Trigonal TaRu2CrN4 from first principles

TaRu2CrN4 was derived from TaNb2CrN4 (R3m; itself made from NbN by substitution) by replacing Nb by Ru.

Method
VASP relaxed the cell in r2SCAN, with PBE PAW potentials (N, Cr, Ru_pv, Ta_pv), a 520 eV cutoff, Gaussian smearing of 0.1 eV. A copy was also relaxed with PBEsol (VASP) and the machine-learned potential PET-OMat-S.

Computing times, on virtual CPUs of a shared Intel Xeon server
Method | k-points | One run
r2SCAN (VASP) | 13×13×13 | 4.5 min on 16 CPUs
PBEsol (VASP) | 13×13×13 | 3.9 min on 8 CPUs
HSE06 (VASP) | 7×7×7 | 3 h on 16 CPUs
PET-OMat-S | n/a | under 1 s on 1 CPU
One run is the wall time to compute the 8-atom cell from scratch, at fixed geometry with those k-points, plus any analysis of its bands, orbitals and charges, which differs between methods.

A machine-learned potential finds that this structure, once disturbed, distorts and gains at least 188 meV per atom. r2SCAN tends to overstate a metal's moments. The density of states is a broadened average over interpolated bands, and can be 20% or more from the value at the Fermi level itself. The spins were started parallel, and another order may lie lower.

Properties
Formation energy (eV/atom): r2SCAN gives −0.180, PBEsol gives −0.129, PET-OMat-S gives −0.051
Spin moment per atom (μB): r2SCAN gives 0.38, PBEsol gives 0.36
Volume per atom (Å³): r2SCAN gives 10.11, PBEsol gives 9.72, PET-OMat-S gives 9.98
Density of states at E_F (states/eV per atom): r2SCAN gives 0.33, PBEsol gives 0.38

It has no band gap in r2SCAN, and the states at the Fermi level are mainly Ru d and Cr d. PBEsol+DMFT in the program w2dynamics has no result, as it moved more charge than its fixed density allows.

Stability
At 0 K, PET-OMat-S finds it unstable, with imaginary vibration at the zone centre (down to 48i cm⁻¹).

Structure
data_TaRu2CrN4
_symmetry_space_group_name_H-M 'R3m'
_symmetry_Int_Tables_number 160
_cell_length_a 3.168
_cell_length_b 3.168
_cell_length_c 27.923
_cell_angle_alpha 90
_cell_angle_beta 90
_cell_angle_gamma 120
loop_
_atom_site_label
_atom_site_fract_x
_atom_site_fract_y
_atom_site_fract_z
N1 0 0 0.0019
N2 0 0 0.2478
N3 0 0 0.4927
N4 0 0 0.7481
Cr1 0 0 0.6223
Ru1 0 0 0.8823
Ru2 0 0 0.1237
Ta1 0 0 0.3812